Computed properties of RhPd2In3 (P4/mmm)

The starting structure is a calculated one from the Alexandria database (agm005724680).

Method
The geometry is from r2SCAN (500 eV cutoff) under symmetry constraints. Values from the hybrid HSE06 follow a separate relaxation.

Computing times, on virtual CPUs of a shared AMD EPYC server
Method | k-points | One run
r2SCAN | 11×11×4 | 48 s on 1 CPU
r2SCAN+SOC | 11×11×4 | 79 s on 4 CPUs
HSE06 | 9×9×3 | 39 s on 4 CPUs
HSEsol+SOC | 9×9×3 | 1.7 min on 12 CPUs
One run is the wall time to compute the 6-atom cell from scratch, at fixed geometry with those k-points, plus any analysis of its bands, orbitals and charges, which differs between methods.

The plasma energy is the unscreened one, from the bands' slopes on the Fermi surface, which was sampled on a fine grid of its own, and not on the k-mesh. It is not the plasmon's energy, which is shifted by transitions between bands. Among metals that have been measured, Drude fits to optical data mostly come within 10% of such values for simple and noble metals. They are up to about 40% lower for transition metals and their compounds, and lower still for strongly correlated ones. The mean over directions is a root mean square. The resistivity is only the part that phonons cause in a perfect, ordered crystal, by the Boltzmann equation with harmonic phonons and no thermal expansion. In tests, half of 74 compounds measured 1.1 to 2 times r2SCAN's value, or 1.2 to 2.1 times PBEsol's, in part from their defects. A quarter measured more, carbides often several times as much, and a few about a third less than was computed. The mean over directions is the inverse of the mean conductivity, and is near a polycrystal's value. HSE06 tends to make a metal's bands too wide and its moments too large, so a GGA is often nearer to measurement.

Structure
The crystal is tetragonal (P4/mmm). Its primitive cell in POSCAR format:
RhPd2In3
1.0
3.2001 0 0
0 3.2001 0
0 0 10.0244
Rh Pd In
1 2 3
Direct
0 0 0
0 0 0.3293
0 0 0.6707
0.5 0.5 0.5
0.5 0.5 0.1624
0.5 0.5 0.8376

Stability
At 0 K, r2SCAN finds no imaginary vibration in a supercell of 192 atoms, though PBEsol in a DFT program finds almost no stiffness against one strain.

Properties
Formation energy (eV/atom): r2SCAN gives −0.540, HSE06 gives −0.688
Volume per atom (Å³): r2SCAN gives 17.11, HSE06 gives 17.11
Resistivity from phonons at 300 K (mean over directions), in μΩ cm: r2SCAN gives 14.7
Drude plasma energy (mean over directions), in eV: r2SCAN gives 6.19

It has no band gap in r2SCAN. It has none in HSE06 or HSEsol+SOC either.